Monoclinic GaAlPSb from first principles

GaAlPSb was modelled from GaAlAsSb (Cm; itself made from GaSb by substitution) by replacing As by P.

How was it computed?
Structure relaxed by PBE in the program VASP. Also run on that structure: the hybrid HSE06@PBE (GPAW) and r2SCAN (GPAW). Relaxed separately: the machine-learned potential PET-MAD-S 1.6.

Computing times, on virtual CPUs of a shared server
Method | k-points | One run
PBE (VASP) | 8×6×8 | not given
r2SCAN (GPAW) | 8×6×8 | 12 min on 8 CPUs
HSE06@PBE (GPAW) | 5×3×5 | 10 min on 4 CPUs
PET-MAD-S 1.6 | n/a | under 1 s on 1 CPU
One run is the wall time to compute the 8-atom cell from scratch, at fixed geometry with those k-points, plus any analysis of its bands, orbitals and charges, which differs between methods.

The formation energy's elemental references include orthorhombic P.

Where are the atoms?
The crystal is monoclinic (Cm). Its primitive cell in fractional coordinates:
a, b, c = 4.125, 7.17, 7.929 Å; α, β, γ = 116.43°, 74.92°, 90°
Al 0.4877 0.2037 0.0246
Al 0.7519 0.5643 0.4962
Ga 0.2492 0.099 0.5016
Ga 0.0114 0.6351 0.9772
P 0.9323 0.4042 0.1354
P 0.1931 0.4706 0.6139
Sb 0.4426 0.8886 0.1148
Sb 0.6816 0.9847 0.6368

What is known of its stability?
At 0 K, PET-MAD-S 1.6 finds no imaginary vibration in a supercell of 16 atoms.

What does the calculation predict?
Band gap (eV): PBE gives 0.48, HSE06@PBE gives 1.08, r2SCAN gives 0.85
Formation energy (eV/atom): PBE gives −0.276, PET-MAD-S 1.6 gives −0.366
Volume per atom (Å³): PBE gives 25.12, PET-MAD-S 1.6 gives 24.49
Bulk modulus (GPa): PET-MAD-S 1.6 gives 64
Harmonic-mean electron mass (m_e): PBE gives 0.118, r2SCAN gives 0.187
Harmonic-mean hole mass (m_e): PBE gives 0.43, r2SCAN gives 0.73

In PBE the gap is direct; the conduction edge is mainly Ga s and P s.